Relaxed structures: FePdNi

In FePdNi, a fraction x of the Fe atoms was replaced by Mn. Every composition used one cell of 9 atoms with 3 of these sites, and the atoms and the lattice relaxed.

FePdNi (P-6m2), spin-polarized, relaxed in HSE06:
{"group": "P-6m2", "cell": {"a": 4.224, "c": 2.576}, "sites": [["Fe", "1b", 0, 0, 0.5], ["Ni", "1d", "1/3", "2/3", 0.5], ["Pd", "1e", "2/3", "1/3", 0]]}

MnFe2Pd3Ni3 (R32), spin-polarized, relaxed in PBEsol:
{"group": "R32", "cell": {"a": 7.082, "c": 7.788}, "sites": [["Fe", "6c", 0, 0, 0.3437], ["Mn", "3a", 0, 0, 0], ["Ni", "9d", 0, 0.3397, 0], ["Pd", "9e", 0, 0.6617, 0.5]]}

MnFe2Pd3Ni3 (R32), spin-polarized, relaxed in HSE06:
{"group": "R32", "cell": {"a": 7.327, "c": 7.923}, "sites": [["Fe", "6c", 0, 0, 0.3461], ["Mn", "3a", 0, 0, 0], ["Ni", "9d", 0, 0.3437, 0], ["Pd", "9e", 0, 0.6641, 0.5]]}

Mn2FePd3Ni3 (R32), spin-polarized, not the ground state, relaxed in PBEsol:
{"group": "R32", "cell": {"a": 7.117, "c": 7.787}, "sites": [["Fe", "3b", 0, 0, 0.5], ["Mn", "6c", 0, 0, 0.176], ["Ni", "9e", 0, 0.3268, 0.5], ["Pd", "9d", 0, 0.6712, 0]]}

Mn2FePd3Ni3 (R32), spin-polarized, not the ground state, relaxed in HSE06:
{"group": "R32", "cell": {"a": 7.399, "c": 7.994}, "sites": [["Fe", "3b", 0, 0, 0.5], ["Mn", "6c", 0, 0, 0.1757], ["Ni", "9e", 0, 0.3304, 0.5], ["Pd", "9d", 0, 0.6693, 0]]}

MnPdNi (P-6m2), spin-polarized, relaxed in r2SCAN:
{"group": "P-6m2", "cell": {"a": 4.176, "c": 2.666}, "sites": [["Mn", "1b", 0, 0, 0.5], ["Ni", "1d", "1/3", "2/3", 0.5], ["Pd", "1e", "2/3", "1/3", 0]]}

MnPdNi (P-6m2), spin-polarized, relaxed in PBEsol:
{"group": "P-6m2", "cell": {"a": 4.112, "c": 2.637}, "sites": [["Mn", "1b", 0, 0, 0.5], ["Ni", "1d", "1/3", "2/3", 0.5], ["Pd", "1e", "2/3", "1/3", 0]]}

MnPdNi (P-6m2), spin-polarized, relaxed in HSE06:
{"group": "P-6m2", "cell": {"a": 4.269, "c": 2.674}, "sites": [["Mn", "1a", 0, 0, 0], ["Ni", "1c", "1/3", "2/3", 0], ["Pd", "1f", "2/3", "1/3", 0.5]]}
